Crystal record: YScInN3 (I4mm)

The starting structure is that of ScN (Fm-3m), with 1/3 of the Sc replaced by Y and 1/3 of the Sc replaced by In in one ordered arrangement.

GPAW relaxed the cell in PBE, with GPAW's PBE PAW data sets, plane waves to 850 eV, Gaussian smearing of 0.02 eV. A copy was also relaxed with the machine-learned potential PET-MAD-S 1.6+D3(BJ).

Computing times, on virtual CPUs of a shared server
Method | k-points | One run
PBE (GPAW) | 7×7×7 | 6.2 min on 4 CPUs
PET-MAD-S 1.6+D3(BJ) | n/a | under 1 s on 1 CPU
One run is the wall time to compute the 6-atom cell from scratch, at fixed geometry with those k-points, plus any analysis of its bands, orbitals and charges, which differs between methods.

data_YScInN3
_symmetry_space_group_name_H-M 'I4mm'
_symmetry_Int_Tables_number 107
_cell_length_a 3.337
_cell_length_b 3.337
_cell_length_c 14.14
_cell_angle_alpha 90
_cell_angle_beta 90
_cell_angle_gamma 90
loop_
_atom_site_label
_atom_site_fract_x
_atom_site_fract_y
_atom_site_fract_z
N1 0 0 0.166
N2 0 0 0.8235
N3 0 0 0.5045
Sc1 0 0 0.666
Y1 0 0 0.3342
In1 0 0 0.0058

Y has 6 N at 2.36 to 2.41 Å; Sc has 6 N at 2.23 to 2.36 Å; In has 6 N at 2.27 to 2.58 Å.

Property | PBE | PET-MAD-S 1.6+D3(BJ)
Band gap (eV) | 0.70 | n/a
Formation energy (eV/atom) | −1.047 | −1.427
Volume per atom (Å³) | 13.12 | 12.82
Bulk modulus (GPa) | n/a | 179
Shear modulus (GPa) | n/a | 117
Highest TO phonon at Γ (cm⁻¹) | n/a | 594

In PBE the gap is nearly direct; the valence edge is mainly N p; the conduction edge is mainly Sc d and Y d.

At 0 K, PBE in the program VASP finds no imaginary vibration at the zone centre.